Relaxed structures: Ga4B3N6P

In Ga4B3N6P, every P atom was replaced by As or Sb. Each began in the structure of Ga4B3N6P, and the atoms and the lattice relaxed within its symmetry.

Ga4B3N6As (R3m), unstable to distortion according to a learned potential, relaxed in PBEsol (VASP):
{"group": "R3m", "cell": {"a": 3.058, "c": 52.596}, "sites": [["As", "3a", 0, 0, 0.1067], ["B", "3a", 0, 0, 0.4236], ["B", "3a", 0, 0, 0.5671], ["B", "3a", 0, 0, 0.8618], ["Ga", "3a", 0, 0, 0.1525], ["Ga", "3a", 0, 0, 0.28], ["Ga", "3a", 0, 0, 0.7139], ["Ga", "3a", 0, 0, 0.9969], ["N", "3a", 0, 0, 0.2432], ["N", "3a", 0, 0, 0.3944], ["N", "3a", 0, 0, 0.5383], ["N", "3a", 0, 0, 0.6776], ["N", "3a", 0, 0, 0.8333], ["N", "3a", 0, 0, 0.9606]]}

Ga4B3N6Sb (R3m), unstable to distortion according to a learned potential, relaxed in PBEsol (VASP):
{"group": "R3m", "cell": {"a": 3.07, "c": 54.488}, "sites": [["B", "3a", 0, 0, 0.1353], ["B", "3a", 0, 0, 0.4314], ["B", "3a", 0, 0, 0.5823], ["Ga", "3a", 0, 0, 0.005], ["Ga", "3a", 0, 0, 0.2898], ["Ga", "3a", 0, 0, 0.7201], ["Ga", "3a", 0, 0, 0.8431], ["N", "3a", 0, 0, 0.04], ["N", "3a", 0, 0, 0.1628], ["N", "3a", 0, 0, 0.3248], ["N", "3a", 0, 0, 0.4591], ["N", "3a", 0, 0, 0.6094], ["N", "3a", 0, 0, 0.7556], ["Sb", "3a", 0, 0, 0.8914]]}
